Computed properties of KLuAlTaO6 (P4mm)

KLuAlTaO6 was derived from KLaAlTaO6 (P4mm) by replacing La by Lu.

The geometry is from PBE (VASP, 520 eV cutoff) under symmetry constraints. Values from the machine-learned potential MACE-MPA-0 follow a separate relaxation.

Computing times, on virtual CPUs of a shared server
Method | k-points | One run
PBE (VASP) | 7×7×4 | 2.1 min on 1 CPU
MACE-MPA-0 | n/a | under 1 s on 1 CPU
One run is the wall time to compute the 10-atom cell from scratch, at fixed geometry with those k-points, plus any analysis of its bands, orbitals and charges, which differs between methods.

A machine-learned potential finds that this structure, once disturbed, distorts and gains at least 54 meV per atom.

The crystal is tetragonal (P4mm). Its primitive cell in POSCAR format:
KLuAlTaO6
1.0
0 -2.7751 2.7751
0 2.7751 2.7751
-7.7662 0 0
O Al K Lu Ta
6 1 1 1 1
Direct
0 0.5 0.9862
0 0 0.2571
0.5 0 0.9862
0 0.5 0.5312
0.5 0 0.5312
0 0 0.7481
0 0 0.5011
0.5 0.5 0.2608
0.5 0.5 0.6931
0 0 0.005

Lu has 4 O at 2.33 Å; Ta has 6 O at 1.96 to 1.99 Å; Al has 6 O at 1.89 to 1.98 Å.

Property | Method and value
Band gap (eV) | PBE gives 1.89
Formation energy (eV/atom) | PBE gives −2.842, MACE-MPA-0 gives −3.007
Volume per atom (Å³) | PBE gives 11.96, MACE-MPA-0 gives 11.84

In PBE the gap is indirect; the valence edge is mainly O p; the conduction edge is mainly Ta d.

At 0 K, MACE-MPA-0 finds it unstable, with imaginary vibration at the zone centre (down to 79i cm⁻¹).